Relaxed structures: Nb2SSe3

One point defect at a time was put into Nb2SSe3: Nb vacancy (next to 6 Se); B interstitial. The perfect cell has 24 atoms. Its lattice was held, and the atoms relaxed.

Nb2SSe3 (P3m1), relaxed in r2SCAN+D3(BJ):
{"group": "P3m1", "cell": {"a": 3.428, "c": 12.467}, "sites": [["Nb", "1b", "1/3", "2/3", 0.2542], ["Nb", "1b", "1/3", "2/3", 0.7399], ["S", "1a", 0, 0, 0.6208], ["Se", "1a", 0, 0, 0.8764], ["Se", "1c", "2/3", "1/3", 0.1201], ["Se", "1c", "2/3", "1/3", 0.3886]]}

A neutral Nb vacancy (next to 6 Se) in Nb2SSe3 (P3m1), 24-atom cell, relaxed in r2SCAN+D3(BJ):
{"group": "P3m1", "cell": {"a": 6.856, "c": 12.467}, "sites": [["Nb", "1a", 0, 0, 0.7384], ["Nb", "3d", 0.0134, 0.5067, 0.7405], ["Nb", "3d", 0.0137, 0.5068, 0.2537], ["S", "1b", "1/3", "2/3", 0.6166], ["S", "3d", 0.3374, 0.1687, 0.6224], ["Se", "1b", "1/3", "2/3", 0.8816], ["Se", "1c", "2/3", "1/3", 0.1238], ["Se", "1c", "2/3", "1/3", 0.3841], ["Se", "3d", 0.1688, 0.3377, 0.1206], ["Se", "3d", 0.1703, 0.3405, 0.3886], ["Se", "3d", 0.3337, 0.1669, 0.8748]]}

A neutral Nb vacancy (next to 6 Se) in Nb2SSe3 (P3m1), 24-atom cell, relaxed in PBE+D3(BJ):
{"group": "P3m1", "cell": {"a": 6.791, "c": 12.034}, "sites": [["Nb", "1a", 0, 0, 0.7398], ["Nb", "3d", 0.0106, 0.5053, 0.7411], ["Nb", "3d", 0.0111, 0.5055, 0.2526], ["S", "1b", "1/3", "2/3", 0.611], ["S", "3d", 0.3371, 0.1686, 0.6176], ["Se", "1b", "1/3", "2/3", 0.8886], ["Se", "1c", "2/3", "1/3", 0.116], ["Se", "1c", "2/3", "1/3", 0.39], ["Se", "3d", 0.165, 0.33, 0.1154], ["Se", "3d", 0.1668, 0.3335, 0.3923], ["Se", "3d", 0.3342, 0.1671, 0.8814]]}

A neutral B interstitial in Nb2SSe3 (P3m1), 24-atom cell, relaxed in r2SCAN+D3(BJ):
{"group": "P3m1", "cell": {"a": 6.856, "c": 12.467}, "sites": [["B", "1a", 0, 0, 0.6412], ["Nb", "1b", "1/3", "2/3", 0.2501], ["Nb", "1b", "1/3", "2/3", 0.7468], ["Nb", "3d", 0.3434, 0.1717, 0.75], ["Nb", "3d", 0.3464, 0.1732, 0.2478], ["S", "1c", "2/3", "1/3", 0.6273], ["S", "3d", 0.1584, 0.3168, 0.6141], ["Se", "1a", 0, 0, 0.118], ["Se", "1a", 0, 0, 0.3754], ["Se", "1c", "2/3", "1/3", 0.8881], ["Se", "3d", 0.0007, 0.5003, 0.384], ["Se", "3d", 0.0037, 0.5019, 0.1139], ["Se", "3d", 0.1691, 0.3383, 0.8798]]}

A neutral B interstitial in Nb2SSe3 (P3m1), 24-atom cell, relaxed in PBE+D3(BJ):
{"group": "P3m1", "cell": {"a": 6.791, "c": 12.034}, "sites": [["B", "1a", 0, 0, 0.6378], ["Nb", "1b", "1/3", "2/3", 0.2506], ["Nb", "1b", "1/3", "2/3", 0.7466], ["Nb", "3d", 0.3401, 0.17, 0.2478], ["Nb", "3d", 0.342, 0.171, 0.7493], ["S", "1c", "2/3", "1/3", 0.6215], ["S", "3d", 0.1608, 0.3216, 0.6095], ["Se", "1a", 0, 0, 0.1099], ["Se", "1a", 0, 0, 0.383], ["Se", "1c", "2/3", "1/3", 0.8931], ["Se", "3d", 0.003, 0.5015, 0.1084], ["Se", "3d", 0.1687, 0.3375, 0.886], ["Se", "3d", 0.5005, 0.001, 0.39]]}
